Relaxed structures: SnSi4C5

One point defect at a time was put into SnSi4C5: C vacancy (site 3 of 5); Sn interstitial. The perfect cell has 30 atoms. Its lattice was held, and the atoms relaxed.

SnSi4C5 (Cm), relaxed in r2SCAN (VASP):
{"group": "Cm", "cell": {"a": 10.527, "b": 3.168, "c": 7.787, "beta": 119.42}, "sites": [["C", "2a", 0.0048, 0, 0.9955], ["C", "2a", 0.0936, 0.5, 0.3697], ["C", "2a", 0.2217, 0, 0.8359], ["C", "2a", 0.3043, 0.5, 0.2075], ["C", "2a", 0.3773, 0, 0.5947], ["Si", "2a", 0.2063, 0, 0.0629], ["Si", "2a", 0.2925, 0.5, 0.4437], ["Si", "2a", 0.4043, 0, 0.8547], ["Si", "2a", 0.4963, 0.5, 0.2355], ["Sn", "2a", 0.099, 0.5, 0.65]]}

A neutral C vacancy (site 3 of 5) in SnSi4C5 (Cm), 30-atom cell, relaxed in r2SCAN (VASP):
29
Lattice="5.2635 -4.7516 0.0013 5.2635 4.7516 0.0013 -3.8264 0 6.7823" pbc="T T T"
C 5.182 -1.561 0.006
C 10.446 -0.023 0.007
C 5.132 1.584 0.095
Si 5.743 -3.168 0.832
Si 5.704 -0.019 1.012
Si 5.704 3.186 1.012
C 2.314 -1.477 1.14
C 7.577 -0.107 1.141
Sn 2.924 -3.168 2.349
Sn 2.906 0.19 2.431
Sn 2.906 2.978 2.431
C 5.095 -3.168 2.684
C 5.036 -0.014 2.774
C 5.036 3.182 2.774
Si 5.344 -1.587 3.758
Si 0.081 0.003 3.757
Si 5.342 1.584 3.786
C 1.89 -3.168 4.268
C 1.859 0.003 4.314
C 1.859 3.165 4.314
Si 2.373 -1.572 5.169
Si -2.891 -0.012 5.168
Si 2.336 1.584 5.231
C 4.278 -1.575 5.341
C -0.986 -0.008 5.339
C 4.277 1.584 5.413
Si -0.646 1.584 6.315
Si -0.504 -1.558 6.354
Si 4.76 -0.026 6.355

A neutral C vacancy (site 3 of 5) in SnSi4C5 (Cm), 30-atom cell, relaxed in PBEsol (VASP):
29
Lattice="5.2629 -4.7524 -0.0008 5.2629 4.7524 -0.0008 -3.8287 0 6.7785" pbc="T T T"
C 5.183 -1.561 0.005
C 10.446 -0.024 0.004
C 5.123 1.584 0.093
Si 5.755 -3.168 0.83
Si 5.699 -0.016 1.007
Si 5.699 3.184 1.007
C 2.312 -1.48 1.138
C 7.575 -0.104 1.137
Sn 2.926 -3.168 2.346
Sn 2.902 0.187 2.426
Sn 2.902 2.982 2.426
C 5.096 -3.168 2.677
C 5.029 -0.013 2.769
C 5.029 3.182 2.769
Si 5.34 -1.59 3.753
Si 0.077 0.006 3.754
Si 5.335 1.584 3.78
C 1.89 -3.168 4.262
C 1.86 0.003 4.308
C 1.86 3.165 4.308
Si 2.374 -1.574 5.167
Si -2.889 -0.01 5.167
Si 2.334 1.584 5.228
C 4.277 -1.577 5.336
C -0.986 -0.008 5.337
C 4.273 1.584 5.407
Si -0.503 -1.56 6.346
Si 4.76 -0.024 6.345
Si -0.65 1.584 6.321

A neutral Sn interstitial in SnSi4C5 (Cm), 30-atom cell, relaxed in r2SCAN (VASP):
31
Lattice="5.2635 -4.7516 0.0013 5.2635 4.7516 0.0013 -3.8264 0 6.7823" pbc="T T T"
C 10.461 0 0.027
C 5.028 -1.541 0.104
C 5.028 1.541 0.104
C 2.088 -1.91 0.746
C 2.088 1.91 0.746
Si 5.556 -3.08 0.946
Si 5.556 3.08 0.946
Si 5.73 0 1.024
C 7.624 0 1.156
Sn 2.27 0 1.338
Sn 2.912 -3.045 2.402
Sn 2.912 3.045 2.402
C 5.076 -3.172 2.754
C 5.428 0 2.838
C 5.076 3.172 2.754
Sn 3.433 0 3.433
Si 5.486 -1.618 3.77
Si 0.104 0 3.767
Si 5.486 1.618 3.77
C 1.947 -3.109 4.361
C 1.947 3.109 4.361
C 1.768 0 4.649
Si -2.89 0 5.164
C 4.348 -1.505 5.313
C -1.008 0 5.311
C 4.348 1.505 5.313
Si 2.364 -1.607 5.385
Si 2.364 1.607 5.385
Si -0.538 -1.639 6.203
Si -0.538 1.639 6.203
Si 4.807 0 6.389

A neutral Sn interstitial in SnSi4C5 (Cm), 30-atom cell, relaxed in PBEsol (VASP):
31
Lattice="5.2629 -4.7524 -0.0008 5.2629 4.7524 -0.0008 -3.8287 0 6.7785" pbc="T T T"
C 10.461 0 0.023
C 5.02 -1.542 0.108
C 5.02 1.542 0.108
C 2.086 -1.92 0.742
C 2.086 1.92 0.742
Si 5.547 -3.089 0.947
Si 5.547 3.089 0.947
Si 5.719 0 1.016
C 7.618 0 1.149
Sn 2.297 0 1.324
Sn 2.906 -3.054 2.397
Sn 2.906 3.054 2.397
C 5.065 -3.173 2.752
C 5.423 0 2.833
C 5.065 3.173 2.752
Sn 3.428 0 3.445
Si 5.489 -1.623 3.763
Si 0.103 0 3.76
Si 5.489 1.623 3.763
C 1.953 -3.105 4.356
C 1.953 3.105 4.356
C 1.764 0 4.657
Si -2.892 0 5.163
C 4.345 -1.5 5.297
C -1.012 0 5.302
C 4.345 1.5 5.297
Si 2.371 -1.613 5.399
Si 2.371 1.613 5.399
Si -0.537 -1.638 6.187
Si -0.537 1.638 6.187
Si 4.806 0 6.376
